Relaxed structures: UNi2In

In UNi2In, one U atom in 8 was replaced by Zr, La or Hf. All runs used one cell of 32 atoms, in which the atoms and the lattice relaxed.

UNi2In (Fm-3m), relaxed in HSE06 (our DFT code):
{"group": "Fm-3m", "cell": {"a": 6.4}, "sites": [["In", "4b", 0, 0, 0.5], ["Ni", "8c", 0.25, 0.25, 0.25], ["U", "4a", 0, 0, 0]]}

Zr substituting for U in UNi2In (Fm-3m), 1 in 8, relaxed in PBEsol (VASP):
{"group": "Fm-3m", "cell": {"a": 12.725}, "sites": [["In", "8c", 0.25, 0.25, 0.25], ["In", "24e", 0, 0, 0.2456], ["Ni", "32f", 0.1228, 0.1228, 0.3772], ["Ni", "32f", 0.1283, 0.1283, 0.1283], ["U", "4b", 0, 0, 0.5], ["U", "24d", 0, 0.25, 0.25], ["Zr", "4a", 0, 0, 0]]}

Zr substituting for U in UNi2In (Fm-3m), 1 in 8, relaxed in r2SCAN (our DFT code):
{"group": "Fm-3m", "cell": {"a": 12.813}, "sites": [["In", "8c", 0.25, 0.25, 0.25], ["In", "24e", 0, 0, 0.2452], ["Ni", "32f", 0.1219, 0.1219, 0.3781], ["Ni", "32f", 0.1287, 0.1287, 0.1287], ["U", "4b", 0, 0, 0.5], ["U", "24d", 0, 0.25, 0.25], ["Zr", "4a", 0, 0, 0]]}

Zr substituting for U in UNi2In (Fm-3m), 1 in 8, relaxed in HSE06 (our DFT code) (doubtful: the cells may differ in a second way, such as a distortion that only some of them made, so their differences needn't come from the stated change):
{"group": "Fm-3m", "cell": {"a": 12.924}, "sites": [["In", "8c", 0.25, 0.25, 0.25], ["In", "24e", 0, 0, 0.2439], ["Ni", "32f", 0.1123, 0.1123, 0.3877], ["Ni", "32f", 0.1233, 0.1233, 0.1233], ["U", "4b", 0, 0, 0.5], ["U", "24d", 0, 0.25, 0.25], ["Zr", "4a", 0, 0, 0]]}

La substituting for U in UNi2In (Fm-3m), 1 in 8, spin-polarized, relaxed in PBEsol (VASP):
{"group": "Fm-3m", "cell": {"a": 12.849}, "sites": [["In", "8c", 0.25, 0.25, 0.25], ["In", "24e", 0, 0, 0.2498], ["La", "4a", 0, 0, 0], ["Ni", "32f", 0.1243, 0.1243, 0.3757], ["Ni", "32f", 0.1331, 0.1331, 0.1331], ["U", "4b", 0, 0, 0.5], ["U", "24d", 0, 0.25, 0.25]]}

Hf substituting for U in UNi2In (Fm-3m), 1 in 8, relaxed in PBEsol (VASP):
{"group": "Fm-3m", "cell": {"a": 12.714}, "sites": [["Hf", "4a", 0, 0, 0], ["In", "8c", 0.25, 0.25, 0.25], ["In", "24e", 0, 0, 0.2464], ["Ni", "32f", 0.1235, 0.1235, 0.3765], ["Ni", "32f", 0.1262, 0.1262, 0.1262], ["U", "4b", 0, 0, 0.5], ["U", "24d", 0, 0.25, 0.25]]}

Hf substituting for U in UNi2In (Fm-3m), 1 in 8, relaxed in r2SCAN (our DFT code):
{"group": "Fm-3m", "cell": {"a": 12.802}, "sites": [["Hf", "4a", 0, 0, 0], ["In", "8c", 0.25, 0.25, 0.25], ["In", "24e", 0, 0, 0.2459], ["Ni", "32f", 0.1226, 0.1226, 0.3774], ["Ni", "32f", 0.1266, 0.1266, 0.1266], ["U", "4b", 0, 0, 0.5], ["U", "24d", 0, 0.25, 0.25]]}

Hf substituting for U in UNi2In (Fm-3m), 1 in 8, relaxed in HSE06 (our DFT code) (doubtful: the cells may differ in a second way, such as a distortion that only some of them made, so their differences needn't come from the stated change):
{"group": "Fm-3m", "cell": {"a": 12.919}, "sites": [["Hf", "4a", 0, 0, 0], ["In", "8c", 0.25, 0.25, 0.25], ["In", "24e", 0, 0, 0.2446], ["Ni", "32f", 0.1125, 0.1125, 0.3875], ["Ni", "32f", 0.1217, 0.1217, 0.1217], ["U", "4b", 0, 0, 0.5], ["U", "24d", 0, 0.25, 0.25]]}
